Relaxed structures: CdGa2O4

In CdGa2O4, every Ga atom was replaced by Al or In. Each began in the structure of CdGa2O4, and the atoms and the lattice relaxed within its symmetry.

CdGa2O4 (R3m), relaxed in HSE06:
{"group": "R3m", "cell": {"a": 6.071, "c": 60.16}, "sites": [["Cd", "3a", 0, 0, 0.0948], ["Cd", "3a", 0, 0, 0.1885], ["Cd", "3a", 0, 0, 0.2505], ["Cd", "3a", 0, 0, 0.3428], ["Cd", "3a", 0, 0, 0.4384], ["Cd", "3a", 0, 0, 0.499], ["Cd", "3a", 0, 0, 0.6879], ["Cd", "3a", 0, 0, 0.9373], ["Ga", "3a", 0, 0, 0.5927], ["Ga", "3a", 0, 0, 0.7482], ["Ga", "3a", 0, 0, 0.8441], ["Ga", "3a", 0, 0, 0.9988], ["Ga", "9b", 0.167, 0.3339, 0.5519], ["Ga", "9b", 0.1693, 0.3386, 0.8033], ["Ga", "9b", 0.1707, 0.3414, 0.3012], ["Ga", "9b", 0.1712, 0.3425, 0.0521], ["O", "3a", 0, 0, 0.0314], ["O", "3a", 0, 0, 0.1538], ["O", "3a", 0, 0, 0.2871], ["O", "3a", 0, 0, 0.403], ["O", "3a", 0, 0, 0.5355], ["O", "3a", 0, 0, 0.6515], ["O", "3a", 0, 0, 0.7801], ["O", "3a", 0, 0, 0.9019], ["O", "9b", 0.0045, 0.5022, 0.6524], ["O", "9b", 0.0278, 0.5139, 0.7872], ["O", "9b", 0.0336, 0.5168, 0.0352], ["O", "9b", 0.0491, 0.5245, 0.5332], ["O", "9b", 0.0512, 0.5256, 0.2818], ["O", "9b", 0.1716, 0.3432, 0.7363], ["O", "9b", 0.1897, 0.3794, 0.2379], ["O", "9b", 0.1943, 0.3886, 0.4885]]}

CdGa2O4 (R3m), relaxed in PBEsol:
{"group": "R3m", "cell": {"a": 6.077, "c": 60.147}, "sites": [["Cd", "3a", 0, 0, 0.0627], ["Cd", "3a", 0, 0, 0.3122], ["Cd", "3a", 0, 0, 0.501], ["Cd", "3a", 0, 0, 0.5618], ["Cd", "3a", 0, 0, 0.6572], ["Cd", "3a", 0, 0, 0.7495], ["Cd", "3a", 0, 0, 0.8116], ["Cd", "3a", 0, 0, 0.9052], ["Ga", "3a", 0, 0, 0.001], ["Ga", "3a", 0, 0, 0.1559], ["Ga", "3a", 0, 0, 0.2517], ["Ga", "3a", 0, 0, 0.4072], ["Ga", "9b", 0.0005, 0.5003, 0.7814], ["Ga", "9b", 0.0043, 0.5022, 0.5302], ["Ga", "9b", 0.0077, 0.5038, 0.032], ["Ga", "9b", 0.0082, 0.5041, 0.2813], ["O", "3a", 0, 0, 0.098], ["O", "3a", 0, 0, 0.2196], ["O", "3a", 0, 0, 0.3483], ["O", "3a", 0, 0, 0.4646], ["O", "3a", 0, 0, 0.597], ["O", "3a", 0, 0, 0.7129], ["O", "3a", 0, 0, 0.8464], ["O", "3a", 0, 0, 0.9683], ["O", "9b", 0.0099, 0.5049, 0.5969], ["O", "9b", 0.0453, 0.5226, 0.0954], ["O", "9b", 0.0542, 0.5271, 0.8449], ["O", "9b", 0.1689, 0.3377, 0.6809], ["O", "9b", 0.18, 0.3601, 0.5463], ["O", "9b", 0.1831, 0.3661, 0.2983], ["O", "9b", 0.1907, 0.3814, 0.8002], ["O", "9b", 0.1918, 0.3836, 0.0515]]}

CdGa2O4 (R3m), relaxed in r2SCAN:
{"group": "R3m", "cell": {"a": 6.072, "c": 60.188}, "sites": [["Cd", "3a", 0, 0, 0.0949], ["Cd", "3a", 0, 0, 0.1885], ["Cd", "3a", 0, 0, 0.2506], ["Cd", "3a", 0, 0, 0.3428], ["Cd", "3a", 0, 0, 0.4383], ["Cd", "3a", 0, 0, 0.4989], ["Cd", "3a", 0, 0, 0.6877], ["Cd", "3a", 0, 0, 0.9373], ["Ga", "3a", 0, 0, 0.5927], ["Ga", "3a", 0, 0, 0.7483], ["Ga", "3a", 0, 0, 0.8441], ["Ga", "3a", 0, 0, 0.9989], ["Ga", "9b", 0.1669, 0.3339, 0.5519], ["Ga", "9b", 0.1692, 0.3383, 0.8033], ["Ga", "9b", 0.1706, 0.3412, 0.3012], ["Ga", "9b", 0.171, 0.342, 0.0521], ["O", "3a", 0, 0, 0.0315], ["O", "3a", 0, 0, 0.1538], ["O", "3a", 0, 0, 0.2872], ["O", "3a", 0, 0, 0.4029], ["O", "3a", 0, 0, 0.5355], ["O", "3a", 0, 0, 0.6515], ["O", "3a", 0, 0, 0.7801], ["O", "3a", 0, 0, 0.9019], ["O", "9b", 0.005, 0.5025, 0.6524], ["O", "9b", 0.0272, 0.5136, 0.7873], ["O", "9b", 0.0333, 0.5166, 0.0352], ["O", "9b", 0.0491, 0.5246, 0.5332], ["O", "9b", 0.0513, 0.5256, 0.2818], ["O", "9b", 0.1715, 0.343, 0.7363], ["O", "9b", 0.1897, 0.3794, 0.2379], ["O", "9b", 0.1944, 0.3887, 0.4885]]}

CdGa2O4 (R3m), relaxed in r2SCAN+D3(BJ):
{"group": "R3m", "cell": {"a": 6.054, "c": 60.032}, "sites": [["Cd", "3a", 0, 0, 0.0628], ["Cd", "3a", 0, 0, 0.3124], ["Cd", "3a", 0, 0, 0.501], ["Cd", "3a", 0, 0, 0.5618], ["Cd", "3a", 0, 0, 0.6572], ["Cd", "3a", 0, 0, 0.7494], ["Cd", "3a", 0, 0, 0.8115], ["Cd", "3a", 0, 0, 0.9051], ["Ga", "3a", 0, 0, 0.0011], ["Ga", "3a", 0, 0, 0.1559], ["Ga", "3a", 0, 0, 0.2517], ["Ga", "3a", 0, 0, 0.4073], ["Ga", "9b", 0.0005, 0.5003, 0.7815], ["Ga", "9b", 0.0046, 0.5023, 0.53], ["Ga", "9b", 0.0077, 0.5039, 0.0321], ["Ga", "9b", 0.0083, 0.5042, 0.2813], ["O", "3a", 0, 0, 0.0981], ["O", "3a", 0, 0, 0.2198], ["O", "3a", 0, 0, 0.3485], ["O", "3a", 0, 0, 0.4646], ["O", "3a", 0, 0, 0.5971], ["O", "3a", 0, 0, 0.7129], ["O", "3a", 0, 0, 0.8463], ["O", "3a", 0, 0, 0.9685], ["O", "9b", 0.0095, 0.5048, 0.597], ["O", "9b", 0.0458, 0.5229, 0.0954], ["O", "9b", 0.0552, 0.5276, 0.8448], ["O", "9b", 0.1692, 0.3385, 0.681], ["O", "9b", 0.18, 0.36, 0.5461], ["O", "9b", 0.1831, 0.3662, 0.2982], ["O", "9b", 0.1911, 0.3823, 0.8002], ["O", "9b", 0.1922, 0.3844, 0.0516]]}

CdAl2O4 (R3m), relaxed in HSE06:
{"group": "R3m", "cell": {"a": 5.891, "c": 58.803}, "sites": [["Al", "3a", 0, 0, 0.0019], ["Al", "3a", 0, 0, 0.1557], ["Al", "3a", 0, 0, 0.2521], ["Al", "3a", 0, 0, 0.4076], ["Al", "9b", 0.0009, 0.5004, 0.7815], ["Al", "9b", 0.0074, 0.5037, 0.5292], ["Al", "9b", 0.0095, 0.5047, 0.0328], ["Al", "9b", 0.0111, 0.5055, 0.2812], ["Cd", "3a", 0, 0, 0.063], ["Cd", "3a", 0, 0, 0.3128], ["Cd", "3a", 0, 0, 0.5009], ["Cd", "3a", 0, 0, 0.5615], ["Cd", "3a", 0, 0, 0.6575], ["Cd", "3a", 0, 0, 0.7494], ["Cd", "3a", 0, 0, 0.8109], ["Cd", "3a", 0, 0, 0.9047], ["O", "3a", 0, 0, 0.0987], ["O", "3a", 0, 0, 0.2204], ["O", "3a", 0, 0, 0.3495], ["O", "3a", 0, 0, 0.464], ["O", "3a", 0, 0, 0.5973], ["O", "3a", 0, 0, 0.7125], ["O", "3a", 0, 0, 0.8459], ["O", "3a", 0, 0, 0.9692], ["O", "9b", 0.0069, 0.5034, 0.5974], ["O", "9b", 0.0513, 0.5256, 0.0957], ["O", "9b", 0.0616, 0.5308, 0.8446], ["O", "9b", 0.1718, 0.3437, 0.6818], ["O", "9b", 0.1809, 0.3619, 0.5445], ["O", "9b", 0.1844, 0.3689, 0.2974], ["O", "9b", 0.1942, 0.3884, 0.7999], ["O", "9b", 0.1953, 0.3905, 0.0519]]}

CdAl2O4 (R3m), relaxed in PBEsol:
{"group": "R3m", "cell": {"a": 5.899, "c": 58.845}, "sites": [["Al", "3a", 0, 0, 0.0016], ["Al", "3a", 0, 0, 0.1557], ["Al", "3a", 0, 0, 0.2518], ["Al", "3a", 0, 0, 0.4075], ["Al", "9b", 0.0007, 0.5003, 0.7815], ["Al", "9b", 0.0058, 0.5029, 0.5294], ["Al", "9b", 0.0085, 0.5043, 0.0326], ["Al", "9b", 0.0094, 0.5047, 0.2812], ["Cd", "3a", 0, 0, 0.0631], ["Cd", "3a", 0, 0, 0.313], ["Cd", "3a", 0, 0, 0.5009], ["Cd", "3a", 0, 0, 0.5618], ["Cd", "3a", 0, 0, 0.6575], ["Cd", "3a", 0, 0, 0.7494], ["Cd", "3a", 0, 0, 0.8112], ["Cd", "3a", 0, 0, 0.9047], ["O", "3a", 0, 0, 0.0987], ["O", "3a", 0, 0, 0.2199], ["O", "3a", 0, 0, 0.3494], ["O", "3a", 0, 0, 0.464], ["O", "3a", 0, 0, 0.5974], ["O", "3a", 0, 0, 0.7126], ["O", "3a", 0, 0, 0.8462], ["O", "3a", 0, 0, 0.9688], ["O", "9b", 0.0064, 0.5032, 0.5974], ["O", "9b", 0.0509, 0.5254, 0.0957], ["O", "9b", 0.0608, 0.5304, 0.8446], ["O", "9b", 0.1718, 0.3436, 0.6817], ["O", "9b", 0.1802, 0.3605, 0.5448], ["O", "9b", 0.1839, 0.3677, 0.2975], ["O", "9b", 0.1938, 0.3876, 0.7999], ["O", "9b", 0.1949, 0.3898, 0.0518]]}

CdAl2O4 (R3m), relaxed in r2SCAN:
{"group": "R3m", "cell": {"a": 5.895, "c": 58.881}, "sites": [["Al", "3a", 0, 0, 0.5924], ["Al", "3a", 0, 0, 0.748], ["Al", "3a", 0, 0, 0.8443], ["Al", "3a", 0, 0, 0.9982], ["Al", "9b", 0.1671, 0.3342, 0.5518], ["Al", "9b", 0.1702, 0.3404, 0.8042], ["Al", "9b", 0.1712, 0.3425, 0.3006], ["Al", "9b", 0.1719, 0.3438, 0.0521], ["Cd", "3a", 0, 0, 0.0954], ["Cd", "3a", 0, 0, 0.1891], ["Cd", "3a", 0, 0, 0.2506], ["Cd", "3a", 0, 0, 0.3425], ["Cd", "3a", 0, 0, 0.4383], ["Cd", "3a", 0, 0, 0.499], ["Cd", "3a", 0, 0, 0.687], ["Cd", "3a", 0, 0, 0.9369], ["O", "3a", 0, 0, 0.0309], ["O", "3a", 0, 0, 0.154], ["O", "3a", 0, 0, 0.2875], ["O", "3a", 0, 0, 0.4026], ["O", "3a", 0, 0, 0.536], ["O", "3a", 0, 0, 0.6504], ["O", "3a", 0, 0, 0.7797], ["O", "3a", 0, 0, 0.9012], ["O", "9b", 0.0107, 0.5053, 0.6515], ["O", "9b", 0.0279, 0.514, 0.7889], ["O", "9b", 0.0351, 0.5176, 0.0359], ["O", "9b", 0.0553, 0.5276, 0.5334], ["O", "9b", 0.0573, 0.5287, 0.2814], ["O", "9b", 0.17, 0.34, 0.7359], ["O", "9b", 0.1924, 0.3848, 0.2376], ["O", "9b", 0.1976, 0.3952, 0.4887]]}

CdAl2O4 (R3m), relaxed in r2SCAN+D3(BJ):
{"group": "R3m", "cell": {"a": 5.876, "c": 58.721}, "sites": [["Al", "3a", 0, 0, 0.5924], ["Al", "3a", 0, 0, 0.7481], ["Al", "3a", 0, 0, 0.8443], ["Al", "3a", 0, 0, 0.9982], ["Al", "9b", 0.1671, 0.3341, 0.5518], ["Al", "9b", 0.17, 0.34, 0.8042], ["Al", "9b", 0.1712, 0.3423, 0.3006], ["Al", "9b", 0.1717, 0.3434, 0.0521], ["Cd", "3a", 0, 0, 0.0954], ["Cd", "3a", 0, 0, 0.1891], ["Cd", "3a", 0, 0, 0.2507], ["Cd", "3a", 0, 0, 0.3425], ["Cd", "3a", 0, 0, 0.4382], ["Cd", "3a", 0, 0, 0.4991], ["Cd", "3a", 0, 0, 0.6869], ["Cd", "3a", 0, 0, 0.9369], ["O", "3a", 0, 0, 0.031], ["O", "3a", 0, 0, 0.154], ["O", "3a", 0, 0, 0.2875], ["O", "3a", 0, 0, 0.4026], ["O", "3a", 0, 0, 0.536], ["O", "3a", 0, 0, 0.6504], ["O", "3a", 0, 0, 0.7798], ["O", "3a", 0, 0, 0.9012], ["O", "9b", 0.0107, 0.5054, 0.6515], ["O", "9b", 0.0274, 0.5137, 0.7888], ["O", "9b", 0.0347, 0.5173, 0.0359], ["O", "9b", 0.0551, 0.5275, 0.5334], ["O", "9b", 0.0571, 0.5286, 0.2814], ["O", "9b", 0.1699, 0.3398, 0.7359], ["O", "9b", 0.1923, 0.3845, 0.2376], ["O", "9b", 0.1975, 0.395, 0.4887]]}

CdIn2O4 (R3m), relaxed in HSE06:
{"group": "R3m", "cell": {"a": 6.502, "c": 63.53}, "sites": [["Cd", "3a", 0, 0, 0.0942], ["Cd", "3a", 0, 0, 0.1875], ["Cd", "3a", 0, 0, 0.25], ["Cd", "3a", 0, 0, 0.344], ["Cd", "3a", 0, 0, 0.4386], ["Cd", "3a", 0, 0, 0.4991], ["Cd", "3a", 0, 0, 0.6885], ["Cd", "3a", 0, 0, 0.9374], ["In", "3a", 0, 0, 0.5936], ["In", "3a", 0, 0, 0.7489], ["In", "3a", 0, 0, 0.8437], ["In", "3a", 0, 0, 0.9998], ["In", "9b", 0.0001, 0.5001, 0.2186], ["In", "9b", 0.1679, 0.3357, 0.802], ["In", "9b", 0.1679, 0.3359, 0.3022], ["In", "9b", 0.169, 0.338, 0.0521], ["O", "3a", 0, 0, 0.033], ["O", "3a", 0, 0, 0.1534], ["O", "3a", 0, 0, 0.2855], ["O", "3a", 0, 0, 0.4037], ["O", "3a", 0, 0, 0.5343], ["O", "3a", 0, 0, 0.6533], ["O", "3a", 0, 0, 0.7819], ["O", "3a", 0, 0, 0.903], ["O", "9b", 0.0261, 0.513, 0.7838], ["O", "9b", 0.0274, 0.5137, 0.0336], ["O", "9b", 0.0356, 0.5178, 0.5325], ["O", "9b", 0.0364, 0.5182, 0.2823], ["O", "9b", 0.1719, 0.3439, 0.9876], ["O", "9b", 0.1747, 0.3495, 0.7374], ["O", "9b", 0.1841, 0.3681, 0.2385], ["O", "9b", 0.1863, 0.3726, 0.4883]]}

CdIn2O4 (R3m), relaxed in PBEsol:
{"group": "R3m", "cell": {"a": 6.507, "c": 63.446}, "sites": [["Cd", "3a", 0, 0, 0.0941], ["Cd", "3a", 0, 0, 0.1875], ["Cd", "3a", 0, 0, 0.25], ["Cd", "3a", 0, 0, 0.3439], ["Cd", "3a", 0, 0, 0.4385], ["Cd", "3a", 0, 0, 0.499], ["Cd", "3a", 0, 0, 0.6885], ["Cd", "3a", 0, 0, 0.9375], ["In", "3a", 0, 0, 0.5936], ["In", "3a", 0, 0, 0.7489], ["In", "3a", 0, 0, 0.8437], ["In", "3a", 0, 0, 0.9998], ["In", "9b", 0.0002, 0.5001, 0.2186], ["In", "9b", 0.1678, 0.3356, 0.8019], ["In", "9b", 0.1679, 0.3357, 0.3022], ["In", "9b", 0.1689, 0.3379, 0.0521], ["O", "3a", 0, 0, 0.0331], ["O", "3a", 0, 0, 0.1535], ["O", "3a", 0, 0, 0.2853], ["O", "3a", 0, 0, 0.4038], ["O", "3a", 0, 0, 0.5342], ["O", "3a", 0, 0, 0.6535], ["O", "3a", 0, 0, 0.782], ["O", "3a", 0, 0, 0.9031], ["O", "9b", 0.0254, 0.5127, 0.7836], ["O", "9b", 0.0267, 0.5133, 0.0334], ["O", "9b", 0.0341, 0.517, 0.5324], ["O", "9b", 0.0348, 0.5174, 0.2823], ["O", "9b", 0.1725, 0.345, 0.9877], ["O", "9b", 0.1752, 0.3505, 0.7375], ["O", "9b", 0.1834, 0.3667, 0.2386], ["O", "9b", 0.1855, 0.371, 0.4883]]}

CdIn2O4 (R3m), relaxed in r2SCAN:
{"group": "R3m", "cell": {"a": 6.511, "c": 63.56}, "sites": [["Cd", "3a", 0, 0, 0.0625], ["Cd", "3a", 0, 0, 0.3115], ["Cd", "3a", 0, 0, 0.501], ["Cd", "3a", 0, 0, 0.5615], ["Cd", "3a", 0, 0, 0.6561], ["Cd", "3a", 0, 0, 0.75], ["Cd", "3a", 0, 0, 0.8124], ["Cd", "3a", 0, 0, 0.9058], ["In", "3a", 0, 0, 0.0002], ["In", "3a", 0, 0, 0.1563], ["In", "3a", 0, 0, 0.2511], ["In", "3a", 0, 0, 0.4064], ["In", "9b", 0.0023, 0.5011, 0.5314], ["In", "9b", 0.0024, 0.5012, 0.0312], ["In", "9b", 0.0045, 0.5022, 0.2812], ["In", "9b", 0.1667, 0.3335, 0.1147], ["O", "3a", 0, 0, 0.097], ["O", "3a", 0, 0, 0.218], ["O", "3a", 0, 0, 0.3467], ["O", "3a", 0, 0, 0.4657], ["O", "3a", 0, 0, 0.5963], ["O", "3a", 0, 0, 0.7146], ["O", "3a", 0, 0, 0.8466], ["O", "3a", 0, 0, 0.9669], ["O", "9b", 0.0109, 0.5054, 0.3457], ["O", "9b", 0.0164, 0.5082, 0.5959], ["O", "9b", 0.0344, 0.5172, 0.0948], ["O", "9b", 0.0388, 0.5194, 0.845], ["O", "9b", 0.1796, 0.3591, 0.5495], ["O", "9b", 0.1802, 0.3605, 0.2998], ["O", "9b", 0.1842, 0.3685, 0.8009], ["O", "9b", 0.1846, 0.3693, 0.051]]}

CdIn2O4 (R3m), relaxed in r2SCAN+D3(BJ):
{"group": "R3m", "cell": {"a": 6.493, "c": 63.373}, "sites": [["Cd", "3a", 0, 0, 0.0942], ["Cd", "3a", 0, 0, 0.1876], ["Cd", "3a", 0, 0, 0.2501], ["Cd", "3a", 0, 0, 0.3439], ["Cd", "3a", 0, 0, 0.4385], ["Cd", "3a", 0, 0, 0.499], ["Cd", "3a", 0, 0, 0.6884], ["Cd", "3a", 0, 0, 0.9375], ["In", "3a", 0, 0, 0.5936], ["In", "3a", 0, 0, 0.7489], ["In", "3a", 0, 0, 0.8437], ["In", "3a", 0, 0, 0.9998], ["In", "9b", 0.0002, 0.5001, 0.2186], ["In", "9b", 0.1678, 0.3355, 0.802], ["In", "9b", 0.1678, 0.3357, 0.3022], ["In", "9b", 0.1688, 0.3377, 0.0521], ["O", "3a", 0, 0, 0.0331], ["O", "3a", 0, 0, 0.1534], ["O", "3a", 0, 0, 0.2854], ["O", "3a", 0, 0, 0.4037], ["O", "3a", 0, 0, 0.5342], ["O", "3a", 0, 0, 0.6534], ["O", "3a", 0, 0, 0.782], ["O", "3a", 0, 0, 0.9031], ["O", "9b", 0.0255, 0.5128, 0.7838], ["O", "9b", 0.0269, 0.5135, 0.0335], ["O", "9b", 0.0348, 0.5174, 0.5324], ["O", "9b", 0.0356, 0.5178, 0.2823], ["O", "9b", 0.1721, 0.3441, 0.9876], ["O", "9b", 0.1748, 0.3497, 0.7375], ["O", "9b", 0.1837, 0.3674, 0.2386], ["O", "9b", 0.1859, 0.3718, 0.4883]]}

CdIn2O4 (R3m), held on the lattice of CdGa2O4, relaxed in HSE06:
{"group": "R3m", "cell": {"a": 6.072, "c": 60.16}, "sites": [["Cd", "3a", 0, 0, 0.0941], ["Cd", "3a", 0, 0, 0.1871], ["Cd", "3a", 0, 0, 0.2505], ["Cd", "3a", 0, 0, 0.3437], ["Cd", "3a", 0, 0, 0.4374], ["Cd", "3a", 0, 0, 0.4995], ["Cd", "3a", 0, 0, 0.6873], ["Cd", "3a", 0, 0, 0.937], ["In", "3a", 0, 0, 0.0006], ["In", "3a", 0, 0, 0.5937], ["In", "3a", 0, 0, 0.7497], ["In", "3a", 0, 0, 0.8439], ["In", "9b", 0.001, 0.5005, 0.2186], ["In", "9b", 0.1671, 0.3342, 0.802], ["In", "9b", 0.1671, 0.3343, 0.3021], ["In", "9b", 0.168, 0.3359, 0.0521], ["O", "3a", 0, 0, 0.0332], ["O", "3a", 0, 0, 0.1537], ["O", "3a", 0, 0, 0.2846], ["O", "3a", 0, 0, 0.4038], ["O", "3a", 0, 0, 0.5336], ["O", "3a", 0, 0, 0.6536], ["O", "3a", 0, 0, 0.7824], ["O", "3a", 0, 0, 0.9034], ["O", "9b", 0.0204, 0.5102, 0.7833], ["O", "9b", 0.0221, 0.5111, 0.0331], ["O", "9b", 0.0284, 0.5142, 0.5324], ["O", "9b", 0.0294, 0.5147, 0.2822], ["O", "9b", 0.1714, 0.3428, 0.9878], ["O", "9b", 0.174, 0.348, 0.7378], ["O", "9b", 0.1811, 0.3621, 0.2388], ["O", "9b", 0.1831, 0.3662, 0.4887]]}

CdIn2O4 (R3m), held on the lattice of CdGa2O4, relaxed in PBEsol:
{"group": "R3m", "cell": {"a": 6.077, "c": 60.147}, "sites": [["Cd", "3a", 0, 0, 0.063], ["Cd", "3a", 0, 0, 0.3126], ["Cd", "3a", 0, 0, 0.5005], ["Cd", "3a", 0, 0, 0.5626], ["Cd", "3a", 0, 0, 0.6564], ["Cd", "3a", 0, 0, 0.7494], ["Cd", "3a", 0, 0, 0.8129], ["Cd", "3a", 0, 0, 0.906], ["In", "3a", 0, 0, 0.1561], ["In", "3a", 0, 0, 0.2503], ["In", "3a", 0, 0, 0.4063], ["In", "3a", 0, 0, 0.9993], ["In", "9b", 0.0009, 0.5004, 0.5313], ["In", "9b", 0.0011, 0.5005, 0.0312], ["In", "9b", 0.0028, 0.5014, 0.2812], ["In", "9b", 0.1672, 0.3343, 0.1147], ["O", "3a", 0, 0, 0.0965], ["O", "3a", 0, 0, 0.2176], ["O", "3a", 0, 0, 0.3463], ["O", "3a", 0, 0, 0.4665], ["O", "3a", 0, 0, 0.5961], ["O", "3a", 0, 0, 0.7155], ["O", "3a", 0, 0, 0.8462], ["O", "3a", 0, 0, 0.9667], ["O", "9b", 0.0098, 0.5049, 0.3455], ["O", "9b", 0.0153, 0.5076, 0.5954], ["O", "9b", 0.0274, 0.5137, 0.0945], ["O", "9b", 0.0317, 0.5158, 0.8446], ["O", "9b", 0.1766, 0.3533, 0.5501], ["O", "9b", 0.1776, 0.3552, 0.3004], ["O", "9b", 0.1802, 0.3605, 0.801], ["O", "9b", 0.1808, 0.3615, 0.0512]]}

CdIn2O4 (R3m), held on the lattice of CdGa2O4, relaxed in r2SCAN:
{"group": "R3m", "cell": {"a": 6.072, "c": 60.189}, "sites": [["Cd", "3a", 0, 0, 0.0941], ["Cd", "3a", 0, 0, 0.1871], ["Cd", "3a", 0, 0, 0.2506], ["Cd", "3a", 0, 0, 0.3436], ["Cd", "3a", 0, 0, 0.4373], ["Cd", "3a", 0, 0, 0.4995], ["Cd", "3a", 0, 0, 0.6872], ["Cd", "3a", 0, 0, 0.937], ["In", "3a", 0, 0, 0.0008], ["In", "3a", 0, 0, 0.5937], ["In", "3a", 0, 0, 0.7498], ["In", "3a", 0, 0, 0.8439], ["In", "9b", 0.001, 0.5005, 0.2186], ["In", "9b", 0.1671, 0.3341, 0.802], ["In", "9b", 0.1671, 0.3343, 0.3021], ["In", "9b", 0.1679, 0.3358, 0.0521], ["O", "3a", 0, 0, 0.0333], ["O", "3a", 0, 0, 0.1537], ["O", "3a", 0, 0, 0.2845], ["O", "3a", 0, 0, 0.4038], ["O", "3a", 0, 0, 0.5336], ["O", "3a", 0, 0, 0.6536], ["O", "3a", 0, 0, 0.7825], ["O", "3a", 0, 0, 0.9034], ["O", "9b", 0.0199, 0.5099, 0.7833], ["O", "9b", 0.0219, 0.5109, 0.033], ["O", "9b", 0.0279, 0.514, 0.5324], ["O", "9b", 0.029, 0.5145, 0.2822], ["O", "9b", 0.1713, 0.3425, 0.9878], ["O", "9b", 0.174, 0.348, 0.7378], ["O", "9b", 0.1808, 0.3615, 0.2388], ["O", "9b", 0.1829, 0.3658, 0.4887]]}

CdIn2O4 (R3m), held on the lattice of CdGa2O4, relaxed in r2SCAN+D3(BJ):
{"group": "R3m", "cell": {"a": 6.054, "c": 60.032}, "sites": [["Cd", "3a", 0, 0, 0.0941], ["Cd", "3a", 0, 0, 0.1871], ["Cd", "3a", 0, 0, 0.2506], ["Cd", "3a", 0, 0, 0.3436], ["Cd", "3a", 0, 0, 0.4372], ["Cd", "3a", 0, 0, 0.4995], ["Cd", "3a", 0, 0, 0.6872], ["Cd", "3a", 0, 0, 0.937], ["In", "3a", 0, 0, 0.0008], ["In", "3a", 0, 0, 0.5937], ["In", "3a", 0, 0, 0.7499], ["In", "3a", 0, 0, 0.844], ["In", "9b", 0.0011, 0.5005, 0.2186], ["In", "9b", 0.167, 0.3341, 0.802], ["In", "9b", 0.1671, 0.3342, 0.3021], ["In", "9b", 0.1679, 0.3358, 0.0521], ["O", "3a", 0, 0, 0.0333], ["O", "3a", 0, 0, 0.1537], ["O", "3a", 0, 0, 0.2845], ["O", "3a", 0, 0, 0.4038], ["O", "3a", 0, 0, 0.5336], ["O", "3a", 0, 0, 0.6536], ["O", "3a", 0, 0, 0.7825], ["O", "3a", 0, 0, 0.9035], ["O", "9b", 0.0197, 0.5098, 0.7833], ["O", "9b", 0.0217, 0.5108, 0.033], ["O", "9b", 0.0276, 0.5138, 0.5324], ["O", "9b", 0.0287, 0.5144, 0.2822], ["O", "9b", 0.1712, 0.3424, 0.9878], ["O", "9b", 0.1739, 0.3478, 0.7379], ["O", "9b", 0.1807, 0.3613, 0.2388], ["O", "9b", 0.1828, 0.3656, 0.4888]]}
